Relaxed structures: Al

Biaxial strain was applied to pure Al in the (0001) plane. Positive strain is tensile. The atoms and the rest of the lattice relaxed, so that the only stress is the imposed one.

Al (P63/mmc), +1% biaxial strain in the (0001) plane, relaxed in PBE (VASP):
{"group": "P6_3/mmc", "cell": {"a": 2.882, "c": 9.342}, "sites": [["Al", "2a", 0, 0, 0], ["Al", "2c", "1/3", "2/3", 0.25]]}

Al (P63/mmc), +2% biaxial strain in the (0001) plane, relaxed in PBE (VASP):
{"group": "P6_3/mmc", "cell": {"a": 2.911, "c": 9.25}, "sites": [["Al", "2a", 0, 0, 0], ["Al", "2c", "1/3", "2/3", 0.25]]}

Al (P63/mmc), +3% biaxial strain in the (0001) plane, relaxed in PBE (VASP):
{"group": "P6_3/mmc", "cell": {"a": 2.939, "c": 9.108}, "sites": [["Al", "2a", 0, 0, 0], ["Al", "2c", "1/3", "2/3", 0.25]]}

Al (P63/mmc), +3% biaxial strain in the (0001) plane, other dimensions held, relaxed in PBE (VASP):
{"group": "P6_3/mmc", "cell": {"a": 2.939, "c": 9.382}, "sites": [["Al", "2a", 0, 0, 0], ["Al", "2c", "1/3", "2/3", 0.25]]}
